Relaxed structures: Ga8P2As3Sb3

In Ga8P2As3Sb3, every Ga atom was replaced by Al or In. Each began in the structure of Ga8P2As3Sb3, and the atoms and the lattice relaxed within its symmetry.

Ga8P2As3Sb3 (P3m1), relaxed in LDA (SIESTA):
{"group": "P3m1", "cell": {"a": 4.059, "c": 26.795}, "sites": [["As", "1b", "1/3", "2/3", 0.5997], ["As", "1c", "2/3", "1/3", 0.2074], ["As", "1c", "2/3", "1/3", 0.7211], ["Ga", "1b", "1/3", "2/3", 0.0009], ["Ga", "1b", "1/3", "2/3", 0.2367], ["Ga", "1b", "1/3", "2/3", 0.5085], ["Ga", "1b", "1/3", "2/3", 0.7508], ["Ga", "1c", "2/3", "1/3", 0.1153], ["Ga", "1c", "2/3", "1/3", 0.373], ["Ga", "1c", "2/3", "1/3", 0.6294], ["Ga", "1c", "2/3", "1/3", 0.8867], ["P", "1b", "1/3", "2/3", 0.0895], ["P", "1c", "2/3", "1/3", 0.9746], ["Sb", "1b", "1/3", "2/3", 0.3352], ["Sb", "1b", "1/3", "2/3", 0.8488], ["Sb", "1c", "2/3", "1/3", 0.4705]]}

Al8P2As3Sb3 (P3m1), relaxed in LDA (SIESTA):
{"group": "P3m1", "cell": {"a": 4.078, "c": 26.903}, "sites": [["Al", "1b", "1/3", "2/3", 0.0011], ["Al", "1b", "1/3", "2/3", 0.2359], ["Al", "1b", "1/3", "2/3", 0.5092], ["Al", "1b", "1/3", "2/3", 0.7502], ["Al", "1c", "2/3", "1/3", 0.1152], ["Al", "1c", "2/3", "1/3", 0.3727], ["Al", "1c", "2/3", "1/3", 0.6296], ["Al", "1c", "2/3", "1/3", 0.8872], ["As", "1b", "1/3", "2/3", 0.6006], ["As", "1c", "2/3", "1/3", 0.2069], ["As", "1c", "2/3", "1/3", 0.7212], ["P", "1b", "1/3", "2/3", 0.0896], ["P", "1c", "2/3", "1/3", 0.9754], ["Sb", "1b", "1/3", "2/3", 0.3342], ["Sb", "1b", "1/3", "2/3", 0.8485], ["Sb", "1c", "2/3", "1/3", 0.4707]]}

In8P2As3Sb3 (P3m1), relaxed in LDA (SIESTA):
{"group": "P3m1", "cell": {"a": 4.35, "c": 28.645}, "sites": [["As", "1b", "1/3", "2/3", 0.5998], ["As", "1c", "2/3", "1/3", 0.2076], ["As", "1c", "2/3", "1/3", 0.7212], ["In", "1b", "1/3", "2/3", 0.0008], ["In", "1b", "1/3", "2/3", 0.2366], ["In", "1b", "1/3", "2/3", 0.5084], ["In", "1b", "1/3", "2/3", 0.7509], ["In", "1c", "2/3", "1/3", 0.1152], ["In", "1c", "2/3", "1/3", 0.3729], ["In", "1c", "2/3", "1/3", 0.6294], ["In", "1c", "2/3", "1/3", 0.8864], ["P", "1b", "1/3", "2/3", 0.0902], ["P", "1c", "2/3", "1/3", 0.9752], ["Sb", "1b", "1/3", "2/3", 0.3348], ["Sb", "1b", "1/3", "2/3", 0.8485], ["Sb", "1c", "2/3", "1/3", 0.4701]]}

Al8P2As3Sb3 (P3m1), held on the lattice of Ga8P2As3Sb3, relaxed in PBE (VASP):
{"group": "P3m1", "cell": {"a": 4.137, "c": 27.297}, "sites": [["Al", "1b", "1/3", "2/3", 0.0012], ["Al", "1b", "1/3", "2/3", 0.2354], ["Al", "1b", "1/3", "2/3", 0.5093], ["Al", "1b", "1/3", "2/3", 0.7503], ["Al", "1c", "2/3", "1/3", 0.1148], ["Al", "1c", "2/3", "1/3", 0.3725], ["Al", "1c", "2/3", "1/3", 0.6298], ["Al", "1c", "2/3", "1/3", 0.8878], ["As", "1b", "1/3", "2/3", 0.6006], ["As", "1c", "2/3", "1/3", 0.2064], ["As", "1c", "2/3", "1/3", 0.7213], ["P", "1b", "1/3", "2/3", 0.0892], ["P", "1c", "2/3", "1/3", 0.9755], ["Sb", "1b", "1/3", "2/3", 0.3341], ["Sb", "1b", "1/3", "2/3", 0.8489], ["Sb", "1c", "2/3", "1/3", 0.4707]]}

Al8P2As3Sb3 (P3m1), held on the lattice of Ga8P2As3Sb3, relaxed in LDA (SIESTA):
{"group": "P3m1", "cell": {"a": 4.059, "c": 26.795}, "sites": [["Al", "1b", "1/3", "2/3", 0.0011], ["Al", "1b", "1/3", "2/3", 0.2358], ["Al", "1b", "1/3", "2/3", 0.5093], ["Al", "1b", "1/3", "2/3", 0.7501], ["Al", "1c", "2/3", "1/3", 0.1152], ["Al", "1c", "2/3", "1/3", 0.3727], ["Al", "1c", "2/3", "1/3", 0.6296], ["Al", "1c", "2/3", "1/3", 0.8873], ["As", "1b", "1/3", "2/3", 0.6006], ["As", "1c", "2/3", "1/3", 0.2068], ["As", "1c", "2/3", "1/3", 0.7212], ["P", "1b", "1/3", "2/3", 0.0896], ["P", "1c", "2/3", "1/3", 0.9755], ["Sb", "1b", "1/3", "2/3", 0.3341], ["Sb", "1b", "1/3", "2/3", 0.8484], ["Sb", "1c", "2/3", "1/3", 0.4706]]}
